Relaxed structures: CaLaInSn

In CaLaInSn, every Ca atom was replaced by Sc, Sr or Y. Each began in the structure of CaLaInSn, and the atoms and the lattice relaxed within its symmetry.

CaLaInSn (F-43m), relaxed in BEEF-vdW (VASP):
{"group": "F-43m", "cell": {"a": 7.879}, "sites": [["Ca", "4a", 0, 0, 0], ["In", "4c", 0.25, 0.25, 0.25], ["La", "4b", 0, 0, 0.5], ["Sn", "4d", 0.25, 0.25, 0.75]]}

CaLaInSn (F-43m), relaxed in HSE06 (our DFT code):
{"group": "F-43m", "cell": {"a": 7.805}, "sites": [["Ca", "4a", 0, 0, 0], ["In", "4c", 0.25, 0.25, 0.25], ["La", "4b", 0, 0, 0.5], ["Sn", "4d", 0.25, 0.25, 0.75]]}

ScLaInSn (F-43m), unstable to distortion according to a learned potential, relaxed in PBEsol (our DFT code):
{"group": "F-43m", "cell": {"a": 7.446}, "sites": [["In", "4c", 0.25, 0.25, 0.25], ["La", "4b", 0, 0, 0.5], ["Sc", "4a", 0, 0, 0], ["Sn", "4d", 0.25, 0.25, 0.75]]}

ScLaInSn (F-43m), unstable to distortion according to a learned potential, relaxed in BEEF-vdW (VASP):
{"group": "F-43m", "cell": {"a": 7.6}, "sites": [["In", "4c", 0.25, 0.25, 0.25], ["La", "4b", 0, 0, 0.5], ["Sc", "4a", 0, 0, 0], ["Sn", "4d", 0.25, 0.25, 0.75]]}

ScLaInSn (F-43m), unstable to distortion according to a learned potential, relaxed in HSE06 (our DFT code):
{"group": "F-43m", "cell": {"a": 7.545}, "sites": [["In", "4c", 0.25, 0.25, 0.25], ["La", "4b", 0, 0, 0.5], ["Sc", "4a", 0, 0, 0], ["Sn", "4d", 0.25, 0.25, 0.75]]}

SrLaInSn (F-43m), relaxed in PBEsol (our DFT code):
{"group": "F-43m", "cell": {"a": 7.861}, "sites": [["In", "4c", 0.25, 0.25, 0.25], ["La", "4b", 0, 0, 0.5], ["Sn", "4d", 0.25, 0.25, 0.75], ["Sr", "4a", 0, 0, 0]]}

SrLaInSn (F-43m), relaxed in BEEF-vdW (VASP):
{"group": "F-43m", "cell": {"a": 8.05}, "sites": [["In", "4c", 0.25, 0.25, 0.25], ["La", "4b", 0, 0, 0.5], ["Sn", "4d", 0.25, 0.25, 0.75], ["Sr", "4a", 0, 0, 0]]}

SrLaInSn (F-43m), relaxed in HSE06 (our DFT code):
{"group": "F-43m", "cell": {"a": 7.973}, "sites": [["In", "4c", 0.25, 0.25, 0.25], ["La", "4b", 0, 0, 0.5], ["Sn", "4d", 0.25, 0.25, 0.75], ["Sr", "4a", 0, 0, 0]]}

YLaInSn (F-43m), unstable to distortion according to a learned potential, relaxed in PBEsol (our DFT code):
{"group": "F-43m", "cell": {"a": 7.615}, "sites": [["In", "4c", 0.25, 0.25, 0.25], ["La", "4b", 0, 0, 0.5], ["Sn", "4d", 0.25, 0.25, 0.75], ["Y", "4a", 0, 0, 0]]}

YLaInSn (F-43m), unstable to distortion according to a learned potential, relaxed in BEEF-vdW (VASP):
{"group": "F-43m", "cell": {"a": 7.766}, "sites": [["In", "4c", 0.25, 0.25, 0.25], ["La", "4b", 0, 0, 0.5], ["Sn", "4d", 0.25, 0.25, 0.75], ["Y", "4a", 0, 0, 0]]}

YLaInSn (F-43m), unstable to distortion according to a learned potential, relaxed in HSE06 (our DFT code):
{"group": "F-43m", "cell": {"a": 7.727}, "sites": [["In", "4c", 0.25, 0.25, 0.25], ["La", "4b", 0, 0, 0.5], ["Sn", "4d", 0.25, 0.25, 0.75], ["Y", "4a", 0, 0, 0]]}

YLaInSn (F-43m), held on the lattice of CaLaInSn, relaxed in r2SCAN (our DFT code):
{"group": "F-43m", "cell": {"a": 7.81}, "sites": [["In", "4c", 0.25, 0.25, 0.25], ["La", "4b", 0, 0, 0.5], ["Sn", "4d", 0.25, 0.25, 0.75], ["Y", "4a", 0, 0, 0]]}

YLaInSn (F-43m), held on the lattice of CaLaInSn, relaxed in PBEsol (our DFT code):
{"group": "F-43m", "cell": {"a": 7.697}, "sites": [["In", "4c", 0.25, 0.25, 0.25], ["La", "4b", 0, 0, 0.5], ["Sn", "4d", 0.25, 0.25, 0.75], ["Y", "4a", 0, 0, 0]]}

YLaInSn (F-43m), held on the lattice of CaLaInSn, relaxed in BEEF-vdW (VASP):
{"group": "F-43m", "cell": {"a": 7.879}, "sites": [["In", "4c", 0.25, 0.25, 0.25], ["La", "4b", 0, 0, 0.5], ["Sn", "4d", 0.25, 0.25, 0.75], ["Y", "4a", 0, 0, 0]]}

YLaInSn (F-43m), held on the lattice of CaLaInSn, relaxed in HSE06 (our DFT code):
{"group": "F-43m", "cell": {"a": 7.805}, "sites": [["In", "4c", 0.25, 0.25, 0.25], ["La", "4b", 0, 0, 0.5], ["Sn", "4d", 0.25, 0.25, 0.75], ["Y", "4a", 0, 0, 0]]}
